Relaxed structures: SrAl2Si2

A uniaxial stress strained SrAl2Si2 along [0001]. Positive strain is tensile. Indices refer to the conventional cell of the ordered crystal (P-3m1). The atoms and the rest of the lattice relaxed, so that the only stress is the imposed one.

SrAl2Si2 (P-3m1), -1% uniaxial strain along [0001], relaxed in PBEsol (VASP):
{"group": "P-3m1", "cell": {"a": 4.185, "c": 7.255}, "sites": [["Al", "2d", "1/3", "2/3", 0.6276], ["Si", "2d", "1/3", "2/3", 0.2728], ["Sr", "1a", 0, 0, 0]]}

SrAl2Si2 (P-3m1), -1% uniaxial strain along [0001], relaxed in PBE (GPAW):
{"group": "P-3m1", "cell": {"a": 4.217, "c": 7.371}, "sites": [["Al", "2d", "1/3", "2/3", 0.6267], ["Si", "2d", "1/3", "2/3", 0.2755], ["Sr", "1a", 0, 0, 0]]}

SrAl2Si2 (P-3m1), +1% uniaxial strain along [0001], relaxed in PBEsol (VASP):
{"group": "P-3m1", "cell": {"a": 4.17, "c": 7.402}, "sites": [["Al", "2d", "1/3", "2/3", 0.625], ["Si", "2d", "1/3", "2/3", 0.2748], ["Sr", "1a", 0, 0, 0]]}

SrAl2Si2 (P-3m1), +1% uniaxial strain along [0001], relaxed in PBE (GPAW):
{"group": "P-3m1", "cell": {"a": 4.202, "c": 7.52}, "sites": [["Al", "2d", "1/3", "2/3", 0.6244], ["Si", "2d", "1/3", "2/3", 0.2773], ["Sr", "1a", 0, 0, 0]]}

SrAl2Si2 (P-3m1), +2% uniaxial strain along [0001], relaxed in PBEsol (VASP):
{"group": "P-3m1", "cell": {"a": 4.164, "c": 7.475}, "sites": [["Al", "2d", "1/3", "2/3", 0.6238], ["Si", "2d", "1/3", "2/3", 0.2757], ["Sr", "1a", 0, 0, 0]]}

SrAl2Si2 (P-3m1), +2% uniaxial strain along [0001], relaxed in PBE (GPAW):
{"group": "P-3m1", "cell": {"a": 4.196, "c": 7.595}, "sites": [["Al", "2d", "1/3", "2/3", 0.6234], ["Si", "2d", "1/3", "2/3", 0.2783], ["Sr", "1a", 0, 0, 0]]}

SrAl2Si2 (P-3m1), +2% uniaxial strain along [0001], relaxed in r2SCAN (GPAW):
{"group": "P-3m1", "cell": {"a": 4.18, "c": 7.602}, "sites": [["Al", "2d", "1/3", "2/3", 0.6224], ["Si", "2d", "1/3", "2/3", 0.2796], ["Sr", "1a", 0, 0, 0]]}

SrAl2Si2 (P-3m1), +2% uniaxial strain along [0001], other dimensions held, relaxed in PBEsol (VASP):
{"group": "P-3m1", "cell": {"a": 4.178, "c": 7.475}, "sites": [["Al", "2d", "1/3", "2/3", 0.6243], ["Si", "2d", "1/3", "2/3", 0.276], ["Sr", "1a", 0, 0, 0]]}

SrAl2Si2 (P-3m1), +2% uniaxial strain along [0001], other dimensions held, relaxed in PBE (GPAW):
{"group": "P-3m1", "cell": {"a": 4.209, "c": 7.595}, "sites": [["Al", "2d", "1/3", "2/3", 0.6238], ["Si", "2d", "1/3", "2/3", 0.2785], ["Sr", "1a", 0, 0, 0]]}
